Relaxed structures: MoGaAs

The amount of Sb in strained MoGaAs was varied, by putting it in place of one As atom in cells of 27 and 15 atoms. In each cell the atoms and the lattice normal to the strained plane relaxed.

Sb substituting for As in MoGaAs (Fmm2), under +0.8% of biaxial strain in the (110) plane, 11.1% Sb, relaxed in PBEsol (GPAW):
{"group": "Fmm2", "cell": {"a": 13.988, "b": 14.025, "c": 8.398}, "sites": [["As", "8c", 0, 0.1661, 0.1566], ["As", "8d", 0.1661, 0, 0.1566], ["As", "16e", 0.167, 0.167, 0.6547], ["Ga", "4a", 0, 0, 0.3352], ["Ga", "8c", 0, 0.1705, 0.8368], ["Ga", "8d", 0.1705, 0, 0.8368], ["Ga", "16e", 0.167, 0.167, 0.3343], ["Mo", "4a", 0, 0, 0.0089], ["Mo", "8c", 0, 0.1693, 0.5055], ["Mo", "8d", 0.1693, 0, 0.5055], ["Mo", "16e", 0.1668, 0.1668, 0.0093], ["Sb", "4a", 0, 0, 0.6668]]}

Sb substituting for As in MoGaAs (Fmm2), under +0.8% of biaxial strain in the (110) plane, 20% Sb, relaxed in PBEsol (GPAW):
15
Lattice="-4.8056 -0.0002 4.69 2.5316 4.0847 4.69 1.3947 6.1269 -2.345" pbc="T T T"
As 0.005 2.674 0.004
Ga 0.223 5.407 0.01
Mo -1.065 2.082 2.345
Ga 1.316 3.408 2.345
As -1.131 4.717 2.341
Mo 1.415 6.185 2.341
Mo -3.371 6.153 2.386
Ga -0.949 7.509 2.405
Mo -2.23 4.104 4.649
Ga 0.198 5.449 4.63
As 0.002 2.68 4.686
As -2.271 6.765 4.693
Mo 0.318 8.156 4.694
Sb -1.054 4.764 7.035
Ga -0.972 7.553 7.025
